Relaxed structures: InGaNAs

One point defect at a time was put into InGaNAs: N vacancy; As vacancy; In vacancy. The perfect cell has 32 atoms. Its lattice was held, and the atoms relaxed.

InGaNAs (Pmm2), relaxed in r2SCAN:
{"group": "Pmm2", "cell": {"a": 3.622, "b": 3.834, "c": 5.395}, "sites": [["As", "1a", 0, 0, 0.0308], ["Ga", "1b", 0, 0.5, 0.2963], ["In", "1c", 0.5, 0, 0.6916], ["N", "1d", 0.5, 0.5, 0.4813]]}

A neutral N vacancy in InGaNAs (Pmm2), 32-atom cell, relaxed in r2SCAN:
{"group": "Fmm2", "cell": {"a": 14.486, "b": 15.338, "c": 10.789}, "sites": [["As", "16e", 0.0971, 0.1223, 0.2356], ["As", "16e", 0.1359, 0.1262, 0.7302], ["Ga", "8d", 0.1152, 0, 0.0906], ["Ga", "8d", 0.1473, 0, 0.5953], ["Ga", "16e", 0.1235, 0.245, 0.098], ["In", "8c", 0, 0.1044, 0.4728], ["In", "8c", 0, 0.1277, 0.891], ["In", "16e", 0.2393, 0.1267, 0.4022], ["N", "4a", 0, 0, 0.9907], ["N", "8b", 0.25, 0.25, 0.0094], ["N", "8c", 0, 0.2477, 0.0065], ["N", "8d", 0.2362, 0, 0.0029]]}

A neutral N vacancy in InGaNAs (Pmm2), 32-atom cell, relaxed in PBEsol:
{"group": "Fmm2", "cell": {"a": 14.146, "b": 15.405, "c": 10.906}, "sites": [["As", "16e", 0.0918, 0.1213, 0.2319], ["As", "16e", 0.1404, 0.1276, 0.7312], ["Ga", "8d", 0.1144, 0, 0.0861], ["Ga", "8d", 0.1468, 0, 0.6003], ["Ga", "16e", 0.1235, 0.2446, 0.0972], ["In", "8c", 0, 0.104, 0.4786], ["In", "8c", 0, 0.1285, 0.889], ["In", "16e", 0.2351, 0.1264, 0.4062], ["N", "4a", 0, 0, 0.9845], ["N", "8b", 0.25, 0.25, 0.009], ["N", "8c", 0, 0.2474, 0.0049], ["N", "8d", 0.2374, 0, 0.0023]]}

A neutral As vacancy in InGaNAs (Pmm2), 32-atom cell, relaxed in r2SCAN:
{"group": "Fmm2", "cell": {"a": 14.486, "b": 15.338, "c": 10.789}, "sites": [["As", "4a", 0, 0, 0.4884], ["As", "8b", 0.25, 0.25, 0.4859], ["As", "8c", 0, 0.2278, 0.9806], ["As", "8d", 0.2252, 0, 0.9879], ["Ga", "8c", 0, 0.0913, 0.8372], ["Ga", "8c", 0, 0.1323, 0.3603], ["Ga", "16e", 0.2491, 0.1235, 0.8515], ["In", "8d", 0.0962, 0, 0.1593], ["In", "8d", 0.1379, 0, 0.6407], ["In", "16e", 0.1231, 0.2499, 0.6588], ["N", "16e", 0.125, 0.1272, 0.2674], ["N", "16e", 0.1279, 0.1222, 0.7536]]}

A neutral As vacancy in InGaNAs (Pmm2), 32-atom cell, relaxed in PBEsol:
{"group": "Fmm2", "cell": {"a": 14.146, "b": 15.405, "c": 10.906}, "sites": [["As", "4a", 0, 0, 0.4873], ["As", "8b", 0.25, 0.25, 0.4855], ["As", "8c", 0, 0.2283, 0.9781], ["As", "8d", 0.2243, 0, 0.9863], ["Ga", "8c", 0, 0.0898, 0.8385], ["Ga", "8c", 0, 0.1315, 0.3596], ["Ga", "16e", 0.249, 0.1232, 0.8515], ["In", "8d", 0.0972, 0, 0.1596], ["In", "8d", 0.1385, 0, 0.6416], ["In", "16e", 0.122, 0.2492, 0.6614], ["N", "16e", 0.1251, 0.1273, 0.2663], ["N", "16e", 0.1274, 0.1217, 0.7537]]}

A neutral In vacancy in InGaNAs (Pmm2), 32-atom cell, relaxed in r2SCAN:
{"group": "Fmm2", "cell": {"a": 14.486, "b": 15.338, "c": 10.789}, "sites": [["As", "8d", 0.0878, 0, 0.1158], ["As", "8d", 0.1369, 0, 0.6097], ["As", "16e", 0.1291, 0.2471, 0.1079], ["Ga", "16e", 0.1187, 0.1253, 0.4756], ["Ga", "16e", 0.1219, 0.12, 0.973], ["In", "4a", 0, 0, 0.7672], ["In", "8b", 0.25, 0.25, 0.2879], ["In", "8c", 0, 0.2496, 0.2776], ["In", "8d", 0.2327, 0, 0.2785], ["N", "8c", 0, 0.1237, 0.8758], ["N", "8c", 0, 0.1387, 0.3944], ["N", "16e", 0.2493, 0.1225, 0.3861]]}

A neutral In vacancy in InGaNAs (Pmm2), 32-atom cell, relaxed in PBEsol:
{"group": "Fmm2", "cell": {"a": 14.146, "b": 15.405, "c": 10.906}, "sites": [["As", "8d", 0.0888, 0, 0.1151], ["As", "8d", 0.1376, 0, 0.6088], ["As", "16e", 0.1302, 0.2472, 0.1068], ["Ga", "16e", 0.1197, 0.1251, 0.4755], ["Ga", "16e", 0.1226, 0.1193, 0.9734], ["In", "4a", 0, 0, 0.7683], ["In", "8b", 0.25, 0.25, 0.2908], ["In", "8c", 0, 0.2497, 0.7796], ["In", "8d", 0.232, 0, 0.2793], ["N", "8c", 0, 0.1233, 0.8759], ["N", "8c", 0, 0.1383, 0.3923], ["N", "16e", 0.249, 0.1223, 0.3856]]}
